Relaxed structures: Fe5Co4Pd

Biaxial strain was applied to Fe5Co4Pd in the (001) plane. Positive strain is tensile. Indices refer to the conventional cell of the ordered crystal (P4/mmm). The atoms and the rest of the lattice relaxed, so that the only stress is the imposed one.

Fe5Co4Pd (P4/mmm), -0.5% biaxial strain in the (001) plane, spin-polarized, relaxed in PBEsol (VASP):
{"group": "P4/mmm", "cell": {"a": 2.739, "c": 15.177}, "sites": [["Co", "2h", 0.5, 0.5, 0.0949], ["Co", "2h", 0.5, 0.5, 0.283], ["Fe", "1a", 0, 0, 0], ["Fe", "2g", 0, 0, 0.1899], ["Fe", "2g", 0, 0, 0.3812], ["Pd", "1d", 0.5, 0.5, 0.5]]}

Fe5Co4Pd (P4/mmm), +0.5% biaxial strain in the (001) plane, spin-polarized, relaxed in PBEsol (VASP):
{"group": "P4/mmm", "cell": {"a": 2.767, "c": 14.979}, "sites": [["Co", "2h", 0.5, 0.5, 0.0948], ["Co", "2h", 0.5, 0.5, 0.2834], ["Fe", "1a", 0, 0, 0], ["Fe", "2g", 0, 0, 0.1899], ["Fe", "2g", 0, 0, 0.3811], ["Pd", "1d", 0.5, 0.5, 0.5]]}

Fe5Co4Pd (P4/mmm), +1% biaxial strain in the (001) plane, spin-polarized, relaxed in PBEsol (VASP):
{"group": "P4/mmm", "cell": {"a": 2.781, "c": 14.882}, "sites": [["Co", "2h", 0.5, 0.5, 0.0948], ["Co", "2h", 0.5, 0.5, 0.2837], ["Fe", "1a", 0, 0, 0], ["Fe", "2g", 0, 0, 0.19], ["Fe", "2g", 0, 0, 0.3811], ["Pd", "1d", 0.5, 0.5, 0.5]]}

Fe5Co4Pd (P4/mmm), +1% biaxial strain in the (001) plane, other dimensions held, spin-polarized, relaxed in PBEsol (VASP):
{"group": "P4/mmm", "cell": {"a": 2.781, "c": 15.076}, "sites": [["Co", "2h", 0.5, 0.5, 0.0947], ["Co", "2h", 0.5, 0.5, 0.2832], ["Fe", "1a", 0, 0, 0], ["Fe", "2g", 0, 0, 0.1898], ["Fe", "2g", 0, 0, 0.381], ["Pd", "1d", 0.5, 0.5, 0.5]]}
